Relaxed structures: Hf2TiN

Films of Hf2TiN with (010) faces were cut to different thicknesses. Each has the bulk's composition, and bare surfaces. Indices refer to the conventional cell of the ordered crystal (Immm). The in-plane lattice was held at the bulk's, and all atoms relaxed.

Hf2TiN (Immm), relaxed in r2SCAN+SOC:
{"group": "Immm", "cell": {"a": 3.263, "b": 4.087, "c": 9.714}, "sites": [["Hf", "4i", 0, 0, 0.3442], ["N", "2d", 0, 0.5, 0], ["Ti", "2a", 0, 0, 0]]}

The (010) surface of Hf2TiN (Immm), 4.1 Å film, relaxed in r2SCAN:
8
Lattice="9.7199 0 0 0 3.2669 0 0 0 15.0373" pbc="T T F"
N 0 0 6.234
Hf 1.489 1.633 6.567
Ti 4.86 1.633 6.63
Hf 8.231 1.633 6.567
Ti 0 0 8.407
Hf 3.371 0 8.47
Hf 6.349 0 8.47
N 4.86 1.633 8.804

The (010) surface of Hf2TiN (Immm), 4.1 Å film, relaxed in PBEsol:
8
Lattice="9.6299 0 0 0 3.2389 0 0 0 15.0373" pbc="T T F"
N 0 0 6.237
Hf 1.481 1.619 6.56
Ti 4.815 1.619 6.647
Hf 8.149 1.619 6.56
Ti 0 0 8.39
Hf 3.334 0 8.477
Hf 6.296 0 8.477
N 4.815 1.619 8.8

The (010) surface of Hf2TiN (Immm), 4.1 Å film, relaxed in r2SCAN+SOC:
8
Lattice="9.7144 0 0 0 3.263 0 0 0 15.0373" pbc="T T F"
N 0 0 6.235
Hf 1.488 1.632 6.568
Ti 4.857 1.632 6.628
Hf 8.227 1.632 6.568
Ti 0 0 8.409
Hf 3.369 0 8.469
Hf 6.345 0 8.469
N 4.857 1.632 8.802

The (010) surface of Hf2TiN (Immm), 6.1 Å film, relaxed in r2SCAN:
12
Lattice="9.7199 0 0 0 3.2669 0 0 0 17.0746" pbc="T T F"
N 0 0 6.328
Hf 1.474 1.633 6.605
Ti 4.86 1.633 6.596
Hf 8.246 1.633 6.605
Ti 0 0 8.537
Hf 3.315 0 8.537
Hf 6.405 0 8.537
N 4.86 1.633 8.537
Hf 1.474 1.633 10.47
Ti 4.86 1.633 10.479
Hf 8.246 1.633 10.47
N 0 0 10.747

The (010) surface of Hf2TiN (Immm), 6.1 Å film, relaxed in PBEsol:
12
Lattice="9.6299 0 0 0 3.2389 0 0 0 17.0746" pbc="T T F"
N 0 0 6.347
Hf 1.467 1.619 6.614
Ti 4.815 1.619 6.605
Hf 8.163 1.619 6.614
Ti 0 0 8.537
Hf 3.283 0 8.537
Hf 6.347 0 8.537
N 4.815 1.619 8.537
Hf 1.467 1.619 10.46
Ti 4.815 1.619 10.47
Hf 8.163 1.619 10.46
N 0 0 10.727

The (010) surface of Hf2TiN (Immm), 6.1 Å film, relaxed in r2SCAN+SOC:
12
Lattice="9.7144 0 0 0 3.263 0 0 0 17.0746" pbc="T T F"
N 0 0 6.326
Hf 1.473 1.632 6.603
Ti 4.857 1.632 6.595
Hf 8.241 1.632 6.603
Ti 0 0 8.537
Hf 3.313 0 8.537
Hf 6.401 0 8.537
N 4.857 1.632 8.537
Hf 1.473 1.632 10.471
Ti 4.857 1.632 10.48
Hf 8.241 1.632 10.471
N 0 0 10.748

The (010) surface of Hf2TiN (Immm), 8.1 Å film, relaxed in r2SCAN:
16
Lattice="9.7199 0 0 0 3.2669 0 0 0 19.1119" pbc="T T F"
N 0 0 6.281
Hf 1.477 1.633 6.579
Ti 4.86 1.633 6.623
Hf 8.243 1.633 6.579
Ti 0 0 8.49
Hf 3.329 0 8.509
Hf 6.391 0 8.509
N 4.86 1.633 8.607
N 0 0 10.505
Hf 1.531 1.633 10.603
Ti 4.86 1.633 10.622
Hf 8.189 1.633 10.603
Ti 0 0 12.489
Hf 3.383 0 12.533
Hf 6.337 0 12.533
N 4.86 1.633 12.831

The (010) surface of Hf2TiN (Immm), 8.1 Å film, relaxed in PBEsol:
16
Lattice="9.6299 0 0 0 3.2389 0 0 0 19.1119" pbc="T T F"
N 0 0 6.296
Hf 1.468 1.619 6.577
Ti 4.815 1.619 6.636
Hf 8.162 1.619 6.577
Ti 0 0 8.491
Hf 3.299 0 8.526
Hf 6.331 0 8.526
N 4.815 1.619 8.612
N 0 0 10.5
Hf 1.516 1.619 10.586
Ti 4.815 1.619 10.621
Hf 8.114 1.619 10.586
Ti 0 0 12.476
Hf 3.347 0 12.535
Hf 6.283 0 12.535
N 4.815 1.619 12.816

The (010) surface of Hf2TiN (Immm), 8.1 Å film, relaxed in r2SCAN+SOC:
16
Lattice="9.7144 0 0 0 3.263 0 0 0 19.1119" pbc="T T F"
N 0 0 6.28
Hf 1.476 1.632 6.577
Ti 4.857 1.632 6.622
Hf 8.239 1.632 6.577
Ti 0 0 8.49
Hf 3.327 0 8.51
Hf 6.387 0 8.51
N 4.857 1.632 8.607
N 0 0 10.505
Hf 1.53 1.632 10.601
Ti 4.857 1.632 10.622
Hf 8.184 1.632 10.601
Ti 0 0 12.49
Hf 3.381 0 12.535
Hf 6.333 0 12.535
N 4.857 1.632 12.832
